Relaxed structures: Y2Si2O7

In Y2Si2O7, every Si atom was replaced by Ge or Hf. Each began in the structure of Y2Si2O7, and the atoms and the lattice relaxed within its symmetry.

Y2Ge2O7 (C2/m), held on the lattice of Y2Si2O7, relaxed in PBEsol:
{"group": "C2/m", "cell": {"a": 6.855, "b": 8.965, "c": 4.735, "beta": 101.8}, "sites": [["Ge", "4i", 0.2347, 0, 0.4135], ["O", "2c", 0, 0, 0.5], ["O", "4i", 0.0944, 0.5, 0.2647], ["O", "8j", 0.2457, 0.1636, 0.222], ["Y", "4g", 0, 0.3002, 0]]}
